Relaxed structures: Hf2TiVN4

Biaxial strain was applied to Hf2TiVN4 in the (001) plane. Positive strain is tensile. Indices refer to the conventional cell of the ordered crystal (P2/m). The atoms and the rest of the lattice relaxed, so that the only stress is the imposed one.

Hf2TiVN4 (P2/m), -0.8% biaxial strain in the (001) plane, spin-polarized, relaxed in PBE:
{"group": "P2/m", "cell": {"a": 5.276, "b": 3.106, "c": 5.44, "beta": 109.6}, "sites": [["Hf", "1a", 0, 0, 0], ["Hf", "1f", 0, 0.5, 0.5], ["N", "2m", 0.2593, 0, 0.7519], ["N", "2n", 0.2592, 0.5, 0.254], ["Ti", "1g", 0.5, 0, 0.5], ["V", "1e", 0.5, 0.5, 0]]}

Hf2TiVN4 (P2/m), -1.6% biaxial strain in the (001) plane, spin-polarized, relaxed in PBE:
{"group": "P2/m", "cell": {"a": 5.234, "b": 3.081, "c": 5.463, "beta": 109.36}, "sites": [["Hf", "1a", 0, 0, 0], ["Hf", "1f", 0, 0.5, 0.5], ["N", "2m", 0.2598, 0, 0.7522], ["N", "2n", 0.2597, 0.5, 0.2542], ["Ti", "1g", 0.5, 0, 0.5], ["V", "1e", 0.5, 0.5, 0]]}

Hf2TiVN4 (P2/m), -2.4% biaxial strain in the (001) plane, spin-polarized, relaxed in PBE:
{"group": "P2/m", "cell": {"a": 5.191, "b": 3.056, "c": 5.487, "beta": 109.13}, "sites": [["Hf", "1a", 0, 0, 0], ["Hf", "1f", 0, 0.5, 0.5], ["N", "2m", 0.2604, 0, 0.7526], ["N", "2n", 0.2602, 0.5, 0.2544], ["Ti", "1g", 0.5, 0, 0.5], ["V", "1e", 0.5, 0.5, 0]]}

Hf2TiVN4 (P2/m), -2.4% biaxial strain in the (001) plane, other dimensions held, spin-polarized, relaxed in PBE:
{"group": "P2/m", "cell": {"a": 5.191, "b": 3.056, "c": 5.404, "beta": 109.39}, "sites": [["Hf", "1a", 0, 0, 0], ["Hf", "1f", 0, 0.5, 0.5], ["N", "2m", 0.2616, 0, 0.7531], ["N", "2n", 0.2611, 0.5, 0.2545], ["Ti", "1g", 0.5, 0, 0.5], ["V", "1e", 0.5, 0.5, 0]]}
